La2PdCuO6 (R-3)

The starting structure is a calculated one from the Alexandria database (agm002298906).

How was it computed?
VASP relaxed the cell in r2SCAN, with PBE PAW potentials (O, Cu, Pd, La), a 520 eV cutoff, Gaussian smearing of 0.1 eV. That geometry also served for LDA (VASP). A copy was also relaxed with PBEsol (GPAW) and the machine-learned potential MACE-MPA-0.

Computing times, on virtual CPUs of a shared Intel Xeon server
Method | k-points | One run
r2SCAN (VASP) | 7×7×7 | not given
PBEsol (GPAW) | 7×7×7 | 1.9 min on 8 CPUs
LDA (VASP) | 7×7×7 | not given
r2SCAN+rVV10 (VASP) | 7×7×7 | not given
mBEEF (VASP) | 7×7×7 | not given
MACE-MPA-0 | n/a | under 1 s on 1 CPU
PBEsol+DMFT (w2dynamics) | 8×8×8 | not given
One run is the wall time to compute the 10-atom cell from scratch, at fixed geometry with those k-points, plus any analysis of its bands, orbitals and charges, which differs between methods. DMFT's k-points and times are for primitive cells, which can have fewer atoms, and one run covers its bands and all the iterations of its loop.

The density of states is a broadened average over interpolated bands, and can be 20% or more from the value at the Fermi level itself.

Where are the atoms?
Trigonal, R-3 (No. 148, hexagonal axes), with a = 5.651 Å, c = 13.227 Å
O 18f (0.0911, 0.3302, 0.0831)
Cu 3a (0, 0, 0)
Pd 3b (0, 0, 1/2)
La 6c (0, 0, 0.2492)

What does the calculation predict?
Property | r2SCAN | PBEsol | MACE-MPA-0 | LDA
Formation energy (eV/atom) | −2.271 | −2.035 | −2.151 | n/a
Volume per atom (Å³) | 12.19 | 12.05 | 12.51 | n/a
Bulk modulus (GPa) | n/a | n/a | 151 | n/a
Density of states at E_F (states/eV per atom) | 0.40 | 0.50 | n/a | 0.51

It has no band gap in r2SCAN, and the states at the Fermi level are mainly Cu d and O p. The hybrid HSE06 in the program VASP has no result, as it failed a test of convergence. The hybrid HSE12s in the program VASP has no result, as it failed a test of convergence. Dynamical mean-field theory (PBEsol+DMFT in w2dynamics; U = 9.4 eV and J = 0.98 eV on Cu d; U = 5.2 eV and J = 0.7 eV on Pd d; a static U of 8 eV on O p; no 4f states) describes the paramagnet at 600 K. Such results depend on U and J, and a gap is typically 0.6 eV off. The paramagnet is an insulator, whose states are 44% Cu and Pd d just below the gap and 75% just above. It has a gap of about 1.0 eV and unscreened d moments of up to 0.8 μB.

What is known of its stability?
At 0 K, MACE-MPA-0 finds no imaginary vibration in a supercell of 80 atoms.